Computed properties of K2PbP3 (R-3m)

This crystal was built from KBi2 (Fd-3m) by replacing Bi by Pb, then replacing 75% of the Pb by P in an ordered pattern.

We optimised the atoms and lattice with plane-wave r2SCAN in VASP, keeping the symmetry. For comparison we relaxed it with the machine-learned potential PET-OMat-S.

Computing times, on virtual CPUs of a shared server
Method | k-points | One run
r2SCAN (VASP) | 7×7×7 | not given
r2SCAN (GPAW) | 7×7×7 | 4.6 min on 4 CPUs
r2SCAN+rVV10 (VASP) | 7×7×7 | not given
PET-OMat-S | n/a | under 1 s on 1 CPU
One run is the wall time to compute the 6-atom cell from scratch, at fixed geometry with those k-points, plus any analysis of its bands, orbitals and charges, which differs between methods.

A machine-learned potential finds that this structure, once disturbed, distorts and gains at least 251 meV per atom. The density of states is a broadened average over interpolated bands, and can be 20% or more from the value at the Fermi level itself. The orbitals' densities at the program's own Fermi level add up to more than the r2SCAN density of states. Two such values in three are over 10% too low, and some by half. The formation energy's elemental references include orthorhombic P.

{"space_group": "R-3m (No. 166, hexagonal axes)", "abc_angstrom": [5.826, 5.826, 14.732], "angles": [90, 90, 120], "sites": [["K", "6c", 0, 0, 0.3831], ["P", "9d", 0, 0.5, 0.5], ["Pb", "3a", 0, 0, 0]]}

Formation energy (eV/atom): r2SCAN gives −0.004, PET-OMat-S gives 0.026
Volume per atom (Å³): r2SCAN gives 24.06, PET-OMat-S gives 24.48
Bulk modulus (GPa): PET-OMat-S gives 38
Density of states within 0.4 eV of E_F (states/eV per atom): r2SCAN gives 0.30

It has no band gap in r2SCAN, and the states at the Fermi level are mainly P p. With 9×9×9 k-points in place of 7×7×7, r2SCAN gives a density of states within 0.4 eV of E_F of 0.25 states/eV per atom.

At 0 K, local-orbital LDA in the program SIESTA finds it unstable, with imaginary vibration at the zone centre (down to 259i cm⁻¹).